Relaxed structures: MgZn

The amount of Al in MgZn was varied, by putting it in place of one Zn atom in cells of 36 and 12 atoms. In each cell the atoms and the lattice relaxed.

Al substituting for Zn in MgZn (P63/mmc), 5.56% Al, relaxed in PBE (VASP):
{"group": "Amm2", "cell": {"a": 8.911, "b": 15.984, "c": 9.268}, "sites": [["Al", "2b", 0.5, 0, 0.1758], ["Mg", "4c", 0.1831, 0, 0.3323], ["Mg", "4c", 0.248, 0, 0.9975], ["Mg", "4c", 0.3151, 0, 0.6664], ["Mg", "8f", 0.1838, 0.167, 0.8325], ["Mg", "8f", 0.2495, 0.1668, 0.4999], ["Mg", "8f", 0.3149, 0.1665, 0.1669], ["Zn", "2a", 0, 0, 0.8267], ["Zn", "4d", 0, 0.0806, 0.5865], ["Zn", "4d", 0, 0.087, 0.0846], ["Zn", "4d", 0, 0.166, 0.3268], ["Zn", "4d", 0, 0.2478, 0.0866], ["Zn", "4e", 0.5, 0.0811, 0.4189], ["Zn", "4e", 0.5, 0.0859, 0.9131], ["Zn", "4e", 0.5, 0.1681, 0.6728], ["Zn", "4e", 0.5, 0.2467, 0.9148]]}

Al substituting for Zn in MgZn (P63/mmc), 16.7% Al, relaxed in PBE (VASP):
12
Lattice="0 2.6645 -4.6151 0 2.6862 4.6276 9.0017 0 0" pbc="T T T"
Zn 2.25 2.65 -3.031
Mg 5.075 2.67 -1.535
Mg 8.428 2.67 -1.535
Zn 2.25 1.364 -0.805
Zn 2.25 3.947 -0.798
Mg 0.021 5.33 0
Mg 4.48 5.33 0
Al 6.751 1.422 0.821
Zn 6.751 4.022 0.83
Mg 0.615 2.661 1.536
Mg 3.886 2.661 1.536
Zn 6.751 2.73 3.068
